Relaxed structures: SrCuGe

Films of SrCuGe with (001) faces were cut to different thicknesses. Each has the bulk's composition, and bare surfaces. Indices refer to the conventional cell of the ordered crystal (P213). The in-plane lattice was held at the bulk's, and all atoms relaxed.

SrCuGe (P213), relaxed in PBEsol (VASP):
{"group": "P2_13", "cell": {"a": 6.473}, "sites": [["Cu", "4a", 0.0927, 0.5927, 0.9073], ["Ge", "4a", 0.1726, 0.3274, 0.6726], ["Sr", "4a", 0.1183, 0.1183, 0.1183]]}

The (001) surface of SrCuGe (P213), 6.5 Å film, relaxed in PBEsol (VASP):
12
Lattice="6.4731 0 0 0 6.4731 0 0 0 18.2713" pbc="T T F"
Sr 4.247 0.861 6.713
Ge 5.131 3.911 6.887
Cu 0.124 5.616 7.217
Ge 1.384 0.866 8.095
Sr 2.345 3.998 8.217
Cu 6.188 2.486 8.423
Cu 2.952 0.751 9.848
Sr 5.581 5.712 10.055
Ge 4.621 2.371 10.176
Cu 3.36 4.093 11.055
Ge 1.895 5.798 11.384
Sr 1.011 2.376 11.559

The (001) surface of SrCuGe (P213), 9.7 Å film, relaxed in PBEsol (VASP):
18
Lattice="6.4731 0 0 0 6.4731 0 0 0 21.5011" pbc="T T F"
Sr 4.188 0.944 6.656
Ge 5.111 4.116 6.872
Cu 0.209 5.753 7.001
Ge 1.193 1.111 7.984
Sr 2.355 4.035 8.32
Cu 5.937 2.646 8.544
Cu 2.743 0.676 9.698
Sr 5.591 5.65 9.952
Ge 4.384 2.252 10.282
Ge 2.089 5.488 11.22
Sr 0.882 2.414 11.549
Cu 3.73 3.912 11.803
Cu 0.536 5.882 12.958
Sr 4.118 0.799 13.181
Ge 5.28 4.348 13.517
Cu 6.264 2.516 14.5
Ge 1.362 0.88 14.629
Sr 2.286 4.18 14.845

The (001) surface of SrCuGe (P213), 12.9 Å film, relaxed in PBEsol (VASP):
24
Lattice="6.4731 0 0 0 6.4731 0 0 0 24.7309" pbc="T T F"
Sr 4.208 0.954 6.652
Ge 5.128 4.134 6.818
Cu 0.239 5.754 7.017
Ge 1.214 1.128 7.988
Sr 2.418 4.025 8.347
Cu 5.971 2.689 8.497
Cu 2.746 0.676 9.72
Sr 5.645 5.672 9.93
Ge 4.453 2.203 10.257
Ge 2.146 5.468 11.249
Sr 0.876 2.424 11.571
Cu 3.795 3.872 11.787
Cu 0.558 5.838 12.944
Sr 4.113 0.812 13.159
Ge 5.382 4.242 13.482
Ge 1.216 1.034 14.474
Sr 2.408 4.038 14.801
Cu 5.983 2.561 15.011
Cu 2.735 0.548 16.233
Sr 5.654 5.685 16.384
Ge 4.451 2.109 16.743
Cu 3.476 3.956 17.714
Ge 1.892 5.576 17.913
Sr 0.971 2.283 18.079
